Crystal record: Na3Li3ZnGa2 (Cm)

This crystal was derived from Na6ZnSn2 (C2/m) by replacing Sn by Ga, then replacing 50% of the Na by Li in an ordered pattern.

We optimised the atoms and lattice with plane-wave PBEsol in GPAW, keeping the symmetry.

Computing times, on virtual CPUs of a shared server
Method | k-points | One run
PBEsol (GPAW) | 7×7×3 | 6.3 min on 2 CPUs
r2SCAN+D3(BJ) (VASP) | 7×7×3 | not given
One run is the wall time to compute the 9-atom cell from scratch, at fixed geometry with those k-points, plus any analysis of its bands, orbitals and charges, which differs between methods.

The density of states is a broadened average over interpolated bands, and can be 20% or more from the value at the Fermi level itself.

Property | PBEsol
Formation energy (eV/atom) | −0.029
Volume per atom (Å³) | 21.82
Density of states within 0.4 eV of E_F (states/eV per atom) | 0.41

It has no band gap in PBEsol.

The machine-learned potential PET-OMat-S relaxes the crystal into a higher symmetry, or very nearly so. Its PBEsol energy of mixing from Na6ZnGa2 and Li6ZnGa2 in the C2/m structure is +45 meV/atom.

data_Na3Li3ZnGa2
_symmetry_space_group_name_H-M 'Cm'
_symmetry_Int_Tables_number 8
_cell_length_a 8.585
_cell_length_b 4.996
_cell_length_c 9.66
_cell_angle_alpha 90
_cell_angle_beta 108.59
_cell_angle_gamma 90
loop_
_atom_site_label
_atom_site_fract_x
_atom_site_fract_y
_atom_site_fract_z
Li1 0.5888 0 0.7493
Li2 0.8064 0 0.4177
Li3 0.6979 0 0.099
Na1 0.1928 0 0.5694
Na2 0.4283 0 0.3032
Na3 0.3089 0 0.9216
Zn1 0.9938 0 0.9801
Ga1 0.913 0 0.718
Ga2 0.07 0 0.2418